Relaxed structures: Fe6CoPt

The amount of Mn in Fe6CoPt was varied, by putting it in place of one Fe atom (site 3 of 3) in cells of 32, 16 and 8 atoms. In each cell the atoms and the lattice relaxed.

Mn substituting for Fe (site 3 of 3) in Fe6CoPt (P4/mmm), 4.17% Mn, spin-polarized, relaxed in PBEsol (VASP):
{"group": "I4/mmm", "cell": {"a": 8.104, "c": 11.505}, "sites": [["Co", "8f", 0.25, 0.25, 0.25], ["Fe", "2a", 0, 0, 0], ["Fe", "4c", 0, 0.5, 0], ["Fe", "4d", 0, 0.5, 0.25], ["Fe", "4e", 0, 0, 0.2502], ["Fe", "16n", 0, 0.2496, 0.1313], ["Fe", "16n", 0, 0.2517, 0.3674], ["Mn", "2b", 0, 0, 0.5], ["Pt", "8h", 0.2494, 0.2494, 0.5]]}

Mn substituting for Fe (site 3 of 3) in Fe6CoPt (P4/mmm), 8.33% Mn, spin-polarized, relaxed in PBEsol (VASP):
{"group": "I4/mmm", "cell": {"a": 5.726, "c": 11.512}, "sites": [["Co", "4d", 0, 0.5, 0.25], ["Fe", "2a", 0, 0, 0], ["Fe", "4e", 0, 0, 0.2506], ["Fe", "16m", 0.2486, 0.2486, 0.1321], ["Mn", "2b", 0, 0, 0.5], ["Pt", "4c", 0, 0.5, 0]]}

Mn substituting for Fe (site 3 of 3) in Fe6CoPt (P4/mmm), 16.7% Mn, spin-polarized, relaxed in PBEsol (VASP):
8
Lattice="4.0548 0 0 0 4.0548 0 0 0 5.7438" pbc="T T T"
Co 0 0 0
Fe 2.027 2.027 0
Fe 2.027 0 1.35
Fe 0 2.027 1.35
Pt 0 0 2.872
Mn 2.027 2.027 2.872
Fe 2.027 0 4.394
Fe 0 2.027 4.394
